Relaxed structures: GeSi2N4

In GeSi2N4, a fraction x of the Ge atoms was replaced by Zr. Every composition used one cell of 14 atoms with 2 of these sites, and the atoms and the lattice relaxed.

ZrGeSi4N8 (Pm), unstable to distortion according to a learned potential, relaxed in PBEsol (Quantum ESPRESSO):
{"group": "Pm", "cell": {"a": 7.866, "b": 3.02, "c": 7.918, "beta": 118.34}, "sites": [["Ge", "1b", 0.75, 0.5, 0.1621], ["N", "1a", 0.3464, 0, 0.2837], ["N", "1a", 0.3554, 0, 0.7032], ["N", "1a", 0.6994, 0, 0.0181], ["N", "1a", 0.9721, 0, 0.6655], ["N", "1b", 0.004, 0.5, 0.3221], ["N", "1b", 0.2916, 0.5, 0.9696], ["N", "1b", 0.6643, 0.5, 0.3407], ["N", "1b", 0.6715, 0.5, 0.6997], ["Si", "1a", 0.2308, 0, 0.8339], ["Si", "1a", 0.5991, 0, 0.7712], ["Si", "1b", 0.4111, 0.5, 0.2237], ["Si", "1b", 0.8254, 0.5, 0.5905], ["Zr", "1a", 0.179, 0, 0.4159]]}

ZrSi2N4 (Pm), relaxed in PBEsol (Quantum ESPRESSO):
{"group": "Pm", "cell": {"a": 7.755, "b": 3.064, "c": 7.81, "beta": 113.88}, "sites": [["N", "1a", 0.2948, 0, 0.6579], ["N", "1a", 0.3197, 0, 0.2931], ["N", "1a", 0.7612, 0, 0.0553], ["N", "1a", 0.9872, 0, 0.7329], ["N", "1b", 0.0271, 0.5, 0.3586], ["N", "1b", 0.3092, 0.5, 0.9752], ["N", "1b", 0.6253, 0.5, 0.6341], ["N", "1b", 0.6462, 0.5, 0.2936], ["Si", "1a", 0.1714, 0, 0.4173], ["Si", "1a", 0.2276, 0, 0.8442], ["Si", "1b", 0.4049, 0.5, 0.2255], ["Si", "1b", 0.789, 0.5, 0.1732], ["Zr", "1a", 0.5856, 0, 0.7678], ["Zr", "1b", 0.8508, 0.5, 0.5713]]}
